Relaxed structures: AlB2N2P

In AlB2N2P, every Al atom was replaced by Ga or In. Each began in the structure of AlB2N2P, and the atoms and the lattice relaxed within its symmetry.

GaB2N2P (P3m1), unstable to distortion according to a learned potential, relaxed in r2SCAN (VASP):
{"group": "P3m1", "cell": {"a": 3.018, "c": 7.429}, "sites": [["B", "1b", "1/3", "2/3", 0.0086], ["B", "1c", "2/3", "1/3", 0.647], ["Ga", "1a", 0, 0, 0.3376], ["N", "1a", 0, 0, 0.0743], ["N", "1c", "2/3", "1/3", 0.4358], ["P", "1b", "1/3", "2/3", 0.7468]]}

InB2N2P (P3m1), unstable to distortion according to a learned potential, relaxed in r2SCAN (VASP):
{"group": "P3m1", "cell": {"a": 3.137, "c": 7.83}, "sites": [["B", "1b", "1/3", "2/3", 0.9946], ["B", "1c", "2/3", "1/3", 0.6565], ["In", "1a", 0, 0, 0.3331], ["N", "1a", 0, 0, 0.0567], ["N", "1c", "2/3", "1/3", 0.4607], ["P", "1b", "1/3", "2/3", 0.7484]]}

GaB2N2P (P3m1), held on the lattice of AlB2N2P, relaxed in r2SCAN (VASP):
{"group": "P3m1", "cell": {"a": 2.987, "c": 7.315}, "sites": [["B", "1b", "1/3", "2/3", 0.0093], ["B", "1c", "2/3", "1/3", 0.6474], ["Ga", "1a", 0, 0, 0.3371], ["N", "1a", 0, 0, 0.0735], ["N", "1c", "2/3", "1/3", 0.4353], ["P", "1b", "1/3", "2/3", 0.7474]]}
